Relaxed structures: CdHgSeTe

Films of CdHgSeTe with (11-20) faces were cut to different thicknesses. Each has the bulk's composition, and bare surfaces. Indices refer to the conventional cell of the ordered crystal (R3m). The in-plane lattice was held at the bulk's, and all atoms relaxed.

The (11-20) surface of CdHgSeTe (R3m), 4.5 Å film, relaxed in PBEsol (VASP):
8
Lattice="7.7247 0 0 -2.5887 7.3 0 0 0 15.2359" pbc="T T F"
Te 4.026 2.637 6.141
Se -1.091 6.233 6.378
Cd 3.622 0.141 7.277
Hg 6.293 3.764 7.251
Hg 7.588 0.114 7.985
Cd 2.327 3.791 7.959
Se 0.204 2.583 8.858
Te 2.732 6.287 9.095

The (11-20) surface of CdHgSeTe (R3m), 6.7 Å film, relaxed in PBEsol (VASP):
12
Lattice="7.7247 0 0 -2.5887 7.3 0 0 0 17.4718" pbc="T T F"
Te 3.822 2.774 6.236
Se -1.259 6.348 6.404
Cd 3.613 0.129 6.949
Hg 6.238 3.813 7.039
Se 0.154 2.605 8.736
Cd 2.689 3.453 8.736
Te 2.778 6.28 8.736
Hg -2.212 7.159 8.736
Hg 6.238 3.813 10.432
Cd 3.613 0.129 10.523
Se -1.259 6.348 11.068
Te 3.822 2.774 11.235

The (11-20) surface of CdHgSeTe (R3m), 8.9 Å film, relaxed in PBEsol (VASP):
16
Lattice="7.7247 0 0 -2.5887 7.3 0 0 0 19.7078" pbc="T T F"
Te 3.913 2.735 6.121
Se -1.238 6.296 6.414
Cd 3.554 0.179 7.096
Hg 6.223 3.789 7.204
Cd 2.596 3.53 8.436
Hg 0.126 0.041 8.463
Se 0.128 2.675 8.904
Te 2.674 6.306 8.901
Te 3.969 2.656 10.807
Se -1.166 6.325 10.803
Hg -1.169 3.691 11.245
Cd 1.302 7.18 11.272
Hg 7.517 0.139 12.504
Cd 2.26 3.829 12.612
Se 0.057 2.646 13.294
Te 2.618 6.385 13.587
